Cubic TiNb3H8 from first principles

TiNb3H8 was built from TiH2 (Fm-3m) by replacing 75% of the Ti by Nb in an ordered pattern.

PBEsol: plane-wave DFT (Quantum ESPRESSO), gave the structure
PET-OMAD-S: machine-learned potential, relaxed for itself

Computing times, on virtual CPUs of a shared server
Method | k-points | One run
PBEsol (Quantum ESPRESSO) | 7×7×7 | 77 s on 1 CPU
MS2 (VASP) | 7×7×7 | not given
PET-OMAD-S | n/a | under 1 s on 1 CPU
One run is the wall time to compute the 12-atom cell from scratch, at fixed geometry with those k-points, plus any analysis of its bands, orbitals and charges, which differs between methods.

The thermal expansion is from quasi-harmonic theory to first order, for the perfect crystal. Against 85 measured crystals, PBEsol's mean coefficient was typically 8% off in insulators and 12% in metals, mostly too low, and one time in ten a quarter off or more. The phonons were computed in supercells, with k-meshes of their own and a smearing of 0.3 eV. The heat capacity is that of harmonic phonons and any free electrons at the static lattice, with the work of expansion. Against 97 measured crystals, PBEsol's heat capacity was typically 1.5% off, and one time in ten 5% or more.

The crystal is cubic (Pm-3m). Its primitive cell in POSCAR format:
TiNb3H8
1.0
0 -4.4809 0
0 0 4.4809
-4.4809 0 0
H Nb Ti
8 3 1
Direct
0.7455 0.2545 0.7545
0.7455 0.7455 0.2455
0.2545 0.2545 0.2455
0.2545 0.7455 0.7545
0.2545 0.7455 0.2455
0.2545 0.2545 0.7545
0.7455 0.7455 0.7545
0.7455 0.2545 0.2455
0 0 0
0 0.5 0.5
0.5 0 0.5
0.5 0.5 0

Property | Method and value
Formation energy (eV/atom) | PBEsol gives −0.424, PET-OMAD-S gives −0.395
Volume per atom (Å³) | PBEsol gives 7.50, PET-OMAD-S gives 7.52
Mean linear thermal expansion coefficient at 300 K (10⁻⁶/K) | PBEsol gives 4.41
Heat capacity at constant pressure at 300 K (J/(K·mol of atoms)) | PBEsol gives 9.5

It has no band gap in PBEsol, and the states at the Fermi level are mainly Nb d and Ti d.

At 0 K, PBEsol finds no imaginary vibration at the zone centre, though PET-OMAD-S finds almost no stiffness against one strain.